Relaxed structures: Pt2AuZn6

Films of Pt2AuZn6 were cut with (001) or (100) faces. Each has the bulk's composition, and bare surfaces. Indices refer to the conventional cell of the ordered crystal (C2/m). The in-plane lattice was held at the bulk's, and all atoms relaxed.

Pt2AuZn6 (C2/m), relaxed in PBEsol:
{"group": "C2/m", "cell": {"a": 8.518, "b": 3.821, "c": 8.225, "beta": 107.3}, "sites": [["Au", "2a", 0, 0, 0], ["Pt", "4i", 0.1767, 0.5, 0.2373], ["Zn", "4i", 0.0031, 0, 0.333], ["Zn", "4i", 0.165, 0.5, 0.8882], ["Zn", "4i", 0.1654, 0.5, 0.5575]]}

The (001) surface of Pt2AuZn6 (C2/m), 15.7 Å film, relaxed in r2SCAN:
18
Lattice="3.8413 0 0 -1.9207 4.2746 0 0 0 27.8026" pbc="T T F"
Zn 0 4.165 6.65
Zn 0 1.487 7.207
Pt 1.921 3.098 7.807
Zn 1.921 0.833 9.143
Au 0 2.586 9.897
Zn 1.921 4.181 10.852
Pt 1.921 1.516 11.809
Zn 0 3.239 12.561
Zn 0 0.699 13.471
Zn 1.921 2.392 14.332
Zn 0 4.127 15.241
Pt 0 1.575 15.994
Zn 1.921 3.185 16.951
Au 1.921 0.505 17.906
Zn 0 2.258 18.66
Pt 1.921 4.267 19.996
Zn 1.921 1.604 20.595
Zn 0 3.201 21.153

The (001) surface of Pt2AuZn6 (C2/m), 15.7 Å film, relaxed in PBEsol:
18
Lattice="3.8207 0 0 -1.9104 4.2593 0 0 0 27.8026" pbc="T T F"
Zn 0 4.174 6.693
Zn 0 1.528 7.27
Pt 1.91 3.147 7.913
Zn 1.91 0.795 9.161
Au 0 2.53 9.937
Zn 1.91 4.144 10.856
Pt 1.91 1.507 11.813
Zn 0 3.227 12.579
Zn 0 0.695 13.469
Zn 1.91 2.385 14.334
Zn 0 4.113 15.224
Pt 0 1.573 15.989
Zn 1.91 3.195 16.947
Au 1.91 0.55 17.866
Zn 0 2.286 18.641
Pt 1.91 4.192 19.89
Zn 1.91 1.553 20.532
Zn 0 3.165 21.11

The (100) surface of Pt2AuZn6 (C2/m), 8.1 Å film, relaxed in r2SCAN:
18
Lattice="8.268 0 0 0 3.8413 0 0 0 19.941" pbc="T T F"
Zn 0.045 0 6.611
Zn 5.633 0 6.556
Pt 3.031 0 6.843
Au 1.297 1.921 7.775
Zn 4.291 1.921 7.757
Zn 6.929 1.921 7.812
Zn 2.597 0 9.358
Zn 5.378 0 9.364
Pt 8.052 0 9.467
Pt 4.036 1.921 10.474
Zn 1.224 1.921 10.583
Zn 6.71 1.921 10.577
Zn 5.159 0 12.129
Au 2.523 0 12.166
Zn 7.797 0 12.184
Pt 0.789 1.921 13.098
Zn 3.776 1.921 13.33
Zn 6.455 1.921 13.385

The (100) surface of Pt2AuZn6 (C2/m), 8.1 Å film, relaxed in PBEsol:
18
Lattice="8.2246 0 0 0 3.8207 0 0 0 19.941" pbc="T T F"
Zn 0.08 0 6.622
Zn 5.59 0 6.579
Pt 2.985 0 6.845
Au 1.303 1.91 7.829
Zn 4.25 1.91 7.785
Zn 6.891 1.91 7.816
Zn 2.592 0 9.36
Zn 5.35 0 9.364
Pt 8.011 0 9.45
Pt 4.014 1.91 10.491
Zn 1.208 1.91 10.581
Zn 6.675 1.91 10.577
Au 2.497 0 12.112
Zn 5.134 0 12.125
Zn 7.775 0 12.156
Pt 0.815 1.91 13.096
Zn 3.721 1.91 13.319
Zn 6.435 1.91 13.362
